Computed properties of Sn5Ge2Si5 (P3m1)

The starting structure is that of Si (Fd-3m), with 5/12 of the Si replaced by Sn and 1/6 of the Si replaced by Ge in one ordered arrangement.

LDA: plane-wave DFT (GPAW), gave the structure
r2SCAN+SOC: meta-GGA DFT (VASP), at the LDA geometry
PET-OMat-S: machine-learned potential, relaxed for itself

Computing times, on virtual CPUs of a shared server
Method | k-points | One run
LDA (GPAW) | 9×9×2 | 1.8 min on 6 CPUs
r2SCAN+SOC (VASP) | 9×9×2 | not given
PET-OMat-S | n/a | under 1 s on 1 CPU
One run is the wall time to compute the 12-atom cell from scratch, at fixed geometry with those k-points, plus any analysis of its bands, orbitals and charges, which differs between methods.

A machine-learned potential finds that this structure, once disturbed, distorts and gains at least 51 meV per atom. The density of states is a broadened average over interpolated bands, and can be 20% or more from the value at the Fermi level itself.

Property | LDA | r2SCAN+SOC | PET-OMat-S
Formation energy (eV/atom) | 0.161 | n/a | 0.186
Volume per atom (Å³) | 25.36 | n/a | 26.94
Bulk modulus (GPa) | n/a | n/a | 50
Density of states within 0.4 eV of E_F (states/eV per atom) | 0.17 | 0.13 | n/a

It has no band gap in LDA.

At 0 K, PET-OMat-S finds a vibration that is very soft or unstable. In LDA it is unstable against its elements.

data_Sn5Ge2Si5
_symmetry_space_group_name_H-M 'P3m1'
_symmetry_Int_Tables_number 156
_cell_length_a 4.124
_cell_length_b 4.124
_cell_length_c 20.659
_cell_angle_alpha 90
_cell_angle_beta 90
_cell_angle_gamma 120
loop_
_atom_site_label
_atom_site_fract_x
_atom_site_fract_y
_atom_site_fract_z
Si1 0 0 0.1179
Si2 0.6667 0.3333 0.087
Si3 0.3333 0.6667 0.268
Si4 0.3333 0.6667 0.8009
Si5 0 0 0.7698
Ge1 0 0 0.2343
Ge2 0.6667 0.3333 0.9715
Sn1 0.6667 0.3333 0.4523
Sn2 0.3333 0.6667 0.3918
Sn3 0 0 0.6456
Sn4 0.6667 0.3333 0.5851
Sn5 0.3333 0.6667 0.9257